Relaxed structures: Sc4In3N7

The Sc and In atoms of Sc4In3N7 were arranged in different patterns on the sites that they share. All patterns used one cell of 14 atoms with 7 of these sites, and the atoms and the lattice relaxed.

Sc4In3N7 (I4mm), relaxed in PBEsol (VASP):
{"group": "I4mm", "cell": {"a": 3.215, "c": 32.011}, "sites": [["In", "2a", 0, 0, 0.1413], ["In", "2a", 0, 0, 0.2857], ["In", "2a", 0, 0, 0.8589], ["N", "2a", 0, 0, 0.0685], ["N", "2a", 0, 0, 0.2134], ["N", "2a", 0, 0, 0.3591], ["N", "2a", 0, 0, 0.5002], ["N", "2a", 0, 0, 0.6416], ["N", "2a", 0, 0, 0.7853], ["N", "2a", 0, 0, 0.932], ["Sc", "2a", 0, 0, 0.0002], ["Sc", "2a", 0, 0, 0.4307], ["Sc", "2a", 0, 0, 0.5698], ["Sc", "2a", 0, 0, 0.7134]]}

Sc4In3N7 (I4mm), relaxed in r2SCAN (VASP):
{"group": "I4mm", "cell": {"a": 3.234, "c": 32.158}, "sites": [["In", "2a", 0, 0, 0.1415], ["In", "2a", 0, 0, 0.2857], ["In", "2a", 0, 0, 0.8586], ["N", "2a", 0, 0, 0.0688], ["N", "2a", 0, 0, 0.2135], ["N", "2a", 0, 0, 0.3588], ["N", "2a", 0, 0, 0.5002], ["N", "2a", 0, 0, 0.6418], ["N", "2a", 0, 0, 0.7853], ["N", "2a", 0, 0, 0.9315], ["Sc", "2a", 0, 0, 0.0002], ["Sc", "2a", 0, 0, 0.4304], ["Sc", "2a", 0, 0, 0.57], ["Sc", "2a", 0, 0, 0.7135]]}

Sc4In3N7 (I4/mmm), I4/mmm order with 57% unlike pairs, relaxed in PBEsol (VASP):
{"group": "I4/mmm", "cell": {"a": 3.212, "c": 32.113}, "sites": [["In", "2a", 0, 0, 0], ["In", "4e", 0, 0, 0.1439], ["N", "2b", 0, 0, 0.5], ["N", "4e", 0, 0, 0.0719], ["N", "4e", 0, 0, 0.2167], ["N", "4e", 0, 0, 0.3565], ["Sc", "4e", 0, 0, 0.2849], ["Sc", "4e", 0, 0, 0.4282]]}

Sc4In3N7 (I4/mmm), I4/mmm order with 57% unlike pairs, relaxed in r2SCAN (VASP):
{"group": "I4/mmm", "cell": {"a": 3.232, "c": 32.248}, "sites": [["In", "2a", 0, 0, 0], ["In", "4e", 0, 0, 0.1438], ["N", "2b", 0, 0, 0.5], ["N", "4e", 0, 0, 0.0719], ["N", "4e", 0, 0, 0.2164], ["N", "4e", 0, 0, 0.3565], ["Sc", "4e", 0, 0, 0.285], ["Sc", "4e", 0, 0, 0.4282]]}

Sc4In3N7 (I4/mmm), I4/mmm order with 38% unlike pairs, relaxed in HSE06 (VASP):
{"group": "I4/mmm", "cell": {"a": 3.224, "c": 32.005}, "sites": [["In", "2a", 0, 0, 0], ["In", "4e", 0, 0, 0.2865], ["N", "2b", 0, 0, 0.5], ["N", "4e", 0, 0, 0.0729], ["N", "4e", 0, 0, 0.2134], ["N", "4e", 0, 0, 0.3595], ["Sc", "4e", 0, 0, 0.1418], ["Sc", "4e", 0, 0, 0.4285]]}

Sc4In3N7 (I4/mmm), I4/mmm order with 38% unlike pairs, relaxed in PBEsol (VASP):
{"group": "I4/mmm", "cell": {"a": 3.216, "c": 31.976}, "sites": [["In", "2a", 0, 0, 0], ["In", "4e", 0, 0, 0.2867], ["N", "2b", 0, 0, 0.5], ["N", "4e", 0, 0, 0.0732], ["N", "4e", 0, 0, 0.2132], ["N", "4e", 0, 0, 0.36], ["Sc", "4e", 0, 0, 0.1416], ["Sc", "4e", 0, 0, 0.4283]]}

Sc4In3N7 (I4/mmm), I4/mmm order with 38% unlike pairs, relaxed in r2SCAN (VASP):
{"group": "I4/mmm", "cell": {"a": 3.235, "c": 32.131}, "sites": [["In", "2a", 0, 0, 0], ["In", "4e", 0, 0, 0.2866], ["N", "2b", 0, 0, 0.5], ["N", "4e", 0, 0, 0.073], ["N", "4e", 0, 0, 0.2133], ["N", "4e", 0, 0, 0.3596], ["Sc", "4e", 0, 0, 0.1417], ["Sc", "4e", 0, 0, 0.4284]]}

Sc4In3N7 (I4/mmm), I4/mmm order with 19% unlike pairs, relaxed in HSE06 (VASP):
{"group": "I4/mmm", "cell": {"a": 3.222, "c": 32.01}, "sites": [["In", "2b", 0, 0, 0.5], ["In", "4e", 0, 0, 0.0735], ["N", "2a", 0, 0, 0], ["N", "4e", 0, 0, 0.1463], ["N", "4e", 0, 0, 0.285], ["N", "4e", 0, 0, 0.4264], ["Sc", "4e", 0, 0, 0.2152], ["Sc", "4e", 0, 0, 0.3548]]}

Sc4In3N7 (I4/mmm), I4/mmm order with 19% unlike pairs, relaxed in PBEsol (VASP):
{"group": "I4/mmm", "cell": {"a": 3.215, "c": 31.973}, "sites": [["In", "2b", 0, 0, 0.5], ["In", "4e", 0, 0, 0.0739], ["N", "2a", 0, 0, 0], ["N", "4e", 0, 0, 0.147], ["N", "4e", 0, 0, 0.2849], ["N", "4e", 0, 0, 0.426], ["Sc", "4e", 0, 0, 0.2154], ["Sc", "4e", 0, 0, 0.3543]]}

Sc4In3N7 (I4/mmm), I4/mmm order with 19% unlike pairs, relaxed in r2SCAN (VASP):
{"group": "I4/mmm", "cell": {"a": 3.234, "c": 32.133}, "sites": [["In", "2b", 0, 0, 0.5], ["In", "4e", 0, 0, 0.0736], ["N", "2a", 0, 0, 0], ["N", "4e", 0, 0, 0.1465], ["N", "4e", 0, 0, 0.285], ["N", "4e", 0, 0, 0.4263], ["Sc", "4e", 0, 0, 0.2152], ["Sc", "4e", 0, 0, 0.3547]]}
